Relaxed structures: VGaO3

In VGaO3, every Ga atom was replaced by Al, Sc or In. Each began in the structure of VGaO3, and the atoms and the lattice relaxed within its symmetry.

VGaO3 (P63/mmc), spin-polarized, relaxed in r2SCAN (VASP):
{"group": "P6_3/mmc", "cell": {"a": 3.175, "c": 11.903}, "sites": [["Ga", "2c", "1/3", "2/3", 0.25], ["O", "2b", 0, 0, 0.25], ["O", "4f", "1/3", "2/3", 0.0811], ["V", "2a", 0, 0, 0]]}

VGaO3 (P63/mmc), spin-polarized, relaxed in PBEsol (VASP):
{"group": "P6_3/mmc", "cell": {"a": 3.161, "c": 11.896}, "sites": [["Ga", "2c", "1/3", "2/3", 0.25], ["O", "2b", 0, 0, 0.25], ["O", "4f", "1/3", "2/3", 0.0805], ["V", "2a", 0, 0, 0]]}

VAlO3 (P63/mmc), spin-polarized, relaxed in PBEsol (VASP):
{"group": "P6_3/mmc", "cell": {"a": 3.076, "c": 11.748}, "sites": [["Al", "2c", "1/3", "2/3", 0.25], ["O", "2b", 0, 0, 0.25], ["O", "4f", "1/3", "2/3", 0.0861], ["V", "2a", 0, 0, 0]]}

VScO3 (P63/mmc), spin-polarized, relaxed in PBEsol (VASP):
{"group": "P6_3/mmc", "cell": {"a": 3.329, "c": 11.91}, "sites": [["O", "2b", 0, 0, 0.25], ["O", "4f", "1/3", "2/3", 0.0723], ["Sc", "2c", "1/3", "2/3", 0.25], ["V", "2a", 0, 0, 0]]}

VInO3 (P63/mmc), spin-polarized, unstable to distortion according to a learned potential, relaxed in PBEsol (VASP) (doubtful: two programs disagree under PBEsol):
{"group": "P6_3/mmc", "cell": {"a": 3.417, "c": 12.006}, "sites": [["In", "2c", "1/3", "2/3", 0.25], ["O", "2b", 0, 0, 0.25], ["O", "4f", "1/3", "2/3", 0.0676], ["V", "2a", 0, 0, 0]]}

VInO3 (P63/mmc), held on the lattice of VGaO3, spin-polarized, relaxed in r2SCAN (VASP):
{"group": "P6_3/mmc", "cell": {"a": 3.175, "c": 11.903}, "sites": [["In", "2c", "1/3", "2/3", 0.25], ["O", "2b", 0, 0, 0.25], ["O", "4f", "1/3", "2/3", 0.0726], ["V", "2a", 0, 0, 0]]}

VInO3 (P63/mmc), held on the lattice of VGaO3, spin-polarized, relaxed in PBEsol (VASP):
{"group": "P6_3/mmc", "cell": {"a": 3.161, "c": 11.896}, "sites": [["In", "2c", "1/3", "2/3", 0.25], ["O", "2b", 0, 0, 0.25], ["O", "4f", "1/3", "2/3", 0.0719], ["V", "2a", 0, 0, 0]]}
